Relaxed structures: HfTi4N5

One point defect at a time was put into HfTi4N5: N vacancy (next to 1 Hf and 5 Ti); N vacancy (next to 2 Hf and 4 Ti); Ti vacancy (site 2 of 2). The perfect cell has 30 atoms. Its lattice was held, and the atoms relaxed.

A neutral N vacancy (next to 1 Hf and 5 Ti) in HfTi4N5 (C2/m), 30-atom cell, relaxed in PBEsol (VASP):
29
Lattice="5.0071 -4.5396 0.0044 5.0071 4.5396 0.0044 -3.6359 0 6.4453" pbc="T T T"
Hf 4.998 -1.511 0.005
Hf 4.998 1.511 0.005
N 3.6 -3.035 0.672
N 3.576 0 0.675
N 3.6 3.035 0.672
Ti 2.335 -1.571 1.306
Ti 2.335 1.571 1.306
Ti 7.299 0 1.37
N 5.92 -1.524 1.976
N 5.92 1.524 1.976
Ti 4.559 0 2.625
Ti 4.488 -2.961 2.653
Ti 4.488 2.961 2.653
N 3.174 -1.495 3.218
N -1.805 0 3.214
N 3.174 1.495 3.218
Ti 1.854 -3.031 3.827
Ti 1.854 3.031 3.827
Ti 1.87 0 3.891
N 0.466 -1.509 4.463
N 5.466 0 4.497
N 0.466 1.509 4.463
Ti 4.078 -1.54 5.117
Ti -0.927 0 5.089
Ti 4.078 1.54 5.117
N 2.781 -3.027 5.793
N 2.792 0 5.776
N 2.781 3.027 5.793
Hf 6.365 0 6.426

A neutral N vacancy (next to 2 Hf and 4 Ti) in HfTi4N5 (C2/m), 30-atom cell, relaxed in PBEsol (VASP):
29
Lattice="5.0071 -4.5396 0.0044 5.0071 4.5396 0.0044 -3.6359 0 6.4453" pbc="T T T"
Hf -0.001 0 0.006
N 3.593 -3.011 0.665
N 3.593 3.011 0.665
Ti 2.236 -1.585 1.388
Ti 7.32 0 1.352
Ti 2.236 1.585 1.388
N 5.917 -1.504 1.972
N 0.933 0 1.952
N 5.917 1.504 1.972
Ti 4.563 -3.032 2.626
Ti 4.563 3.032 2.626
Ti 4.605 0 2.682
N 3.203 -1.504 3.207
N 8.181 0 3.226
N 3.203 1.504 3.207
Ti 1.828 -2.998 3.837
Ti 1.845 0 3.815
Ti 1.828 2.998 3.837
N 0.448 -1.509 4.488
N 5.48 0 4.491
N 0.448 1.509 4.488
Ti -0.948 0 5.027
Ti 4.061 -1.5 5.101
Ti 4.061 1.5 5.101
N 2.794 -3.027 5.801
N 2.783 0 5.795
N 2.794 3.027 5.801
Hf 1.39 -1.532 6.427
Hf 1.39 1.532 6.427

A neutral Ti vacancy (site 2 of 2) in HfTi4N5 (C2/m), 30-atom cell, relaxed in PBEsol (VASP):
29
Lattice="5.0071 -4.5396 0.0044 5.0071 4.5396 0.0044 -3.6359 0 6.4453" pbc="T T T"
N 3.595 -3.014 0.664
N 3.595 -0.012 0.664
N 3.591 3.026 0.78
Ti 2.281 -1.513 1.246
Ti 7.299 -0.01 1.344
Ti 2.292 1.523 1.34
N 5.917 -1.513 1.98
N 0.913 -0.014 1.968
N 5.92 1.527 1.972
Ti 4.548 -2.984 2.679
Ti 4.548 -0.042 2.679
Ti 4.583 3.026 2.675
N 3.192 -1.513 3.154
N -1.812 0.003 3.221
N 3.195 1.51 3.225
Ti 1.915 -2.974 3.827
Ti 1.915 -0.052 3.827
Ti 1.796 3.026 3.866
N 5.509 0.06 4.449
N 0.502 1.453 4.444
N 0.472 -1.513 4.496
Ti -0.951 0.065 5.106
Ti 4.056 1.448 5.11
N 2.749 -3.091 5.815
N 2.749 0.065 5.815
N 2.766 3.026 5.774
Hf 1.445 -1.513 6.399
Hf 6.288 -0.035 6.435
Hf 1.28 1.548 6.431
